Relaxed structures: Eu3La3Ga2O10

In Eu3La3Ga2O10, every Eu atom was replaced by Sr, Gd or Lu. Each began in the structure of Eu3La3Ga2O10, and the atoms and the lattice relaxed within its symmetry.

Sr3La3Ga2O10 (Fmm2), unstable to distortion according to a learned potential, relaxed in PBEsol:
{"group": "Fmm2", "cell": {"a": 9.346, "b": 11.289, "c": 9.782}, "sites": [["Ga", "8c", 0, 0.2472, 0.5083], ["La", "4a", 0, 0, 0.6757], ["La", "8b", 0.25, 0.25, 0.2716], ["O", "8c", 0, 0.144, 0.8635], ["O", "8c", 0, 0.1547, 0.1579], ["O", "8d", 0.2367, 0, 0.7429], ["O", "16e", 0.1536, 0.1482, 0.4752], ["Sr", "4a", 0, 0, 0.3265], ["Sr", "8d", 0.1689, 0, 0.0044]]}

Lu3La3Ga2O10 (Fmm2), held on the lattice of Eu3La3Ga2O10, relaxed in PBEsol:
{"group": "Fmm2", "cell": {"a": 9.249, "b": 11.201, "c": 9.771}, "sites": [["Ga", "8c", 0, 0.2356, 0.5426], ["La", "4a", 0, 0, 0.6853], ["La", "8b", 0.25, 0.25, 0.2778], ["Lu", "4a", 0, 0, 0.3276], ["Lu", "8d", 0.1667, 0, 0.0139], ["O", "8c", 0, 0.1155, 0.1554], ["O", "8c", 0, 0.1336, 0.8934], ["O", "8d", 0.2431, 0, 0.7179], ["O", "16e", 0.1618, 0.1267, 0.4463]]}
